La3Co2Si2N3 (I4/mmm)

The starting structure is a calculated one, made by putting other elements into a structure from the Materials Project or the Crystallography Open Database and relaxing it with the learned potential PET-OMat.

r2SCAN: meta-GGA DFT (our DFT code), gave the structure
HSE06: hybrid DFT (our DFT code), at the r2SCAN geometry
PBEsol: plane-wave DFT (our DFT code), relaxed for itself
PET-OMat-S: machine-learned potential, relaxed for itself

Computing times, on virtual CPUs of a shared AMD EPYC server
Method | k-points | One run
r2SCAN (our DFT code) | 8×8×8 | 81 s on 1 CPU
r2SCAN (VASP) | 8×8×8 | not given
PBEsol (our DFT code) | 8×8×8 | 53 s on 1 CPU
r2SCAN (our DFT code, second run) | 8×8×8 | 56 s on 1 CPU
HSE06 (our DFT code) | 8×8×8 | 96 s on 12 CPUs
PET-OMat-S | n/a | under 1 s on 1 CPU
PBEsol+DMFT (w2dynamics) | 10×10×10 | not given
One run is the wall time to compute the 10-atom cell from scratch, at fixed geometry with those k-points, plus any analysis of its bands, orbitals and charges, which differs between methods. DMFT's k-points and times are for primitive cells, which can have fewer atoms, and one run covers its bands and all the iterations of its loop.

The properties listed below are for a state with no moment on Co. HSE06 tends to make a metal's bands too wide and its moments too large, so a GGA is often nearer to measurement. The density of states is a broadened average over interpolated bands, and can be 20% or more from the value at the Fermi level itself.

Property | r2SCAN | HSE06 | PBEsol | PET-OMat-S
Formation energy (eV/atom) | −1.216 | n/a | −1.203 | −1.169
Volume per atom (Å³) | 15.80 | n/a | 15.44 | 15.95
Bulk modulus (GPa) | n/a | n/a | 155 | 136
Density of states at E_F (states/eV per atom) | 0.37 | 0.22 | 0.42 | n/a
Shear modulus (GPa) | n/a | n/a | 77 | 75
Debye temperature from elasticity (K) | n/a | n/a | 449 | 444
Highest phonon at Γ (cm⁻¹) | n/a | n/a | 762 | 721

It has no band gap in r2SCAN. It has none in HSE06 either. Dynamical mean-field theory (PBEsol+DMFT in w2dynamics; U = 8.1 eV and J = 0.88 eV on Co d; a static U of 6 eV on N p; no 4f states) describes the paramagnet at 600 K. Such results depend on U and J, and some true Mott insulators stay metals. The paramagnet is a Fermi liquid. It has a mass enhancement of 1.1 and no large unscreened d moment.

At 0 K, PBEsol finds no imaginary vibration at the zone centre.

The crystal is tetragonal (I4/mmm). Its primitive cell in fractional coordinates:
a, b, c = 3.809, 3.809, 11.221 Å; α, β, γ = 99.77°, 80.23°, 90°
N 0.5 0.5 0
N 0.1145 0.8855 0.771
N 0.8855 0.1145 0.229
Si 0.1958 0.8042 0.6084
Si 0.8042 0.1958 0.3916
Co 0.75 0.75 0.5
Co 0.25 0.25 0.5
La 0 0 0
La 0.3788 0.6212 0.2425
La 0.6212 0.3788 0.7575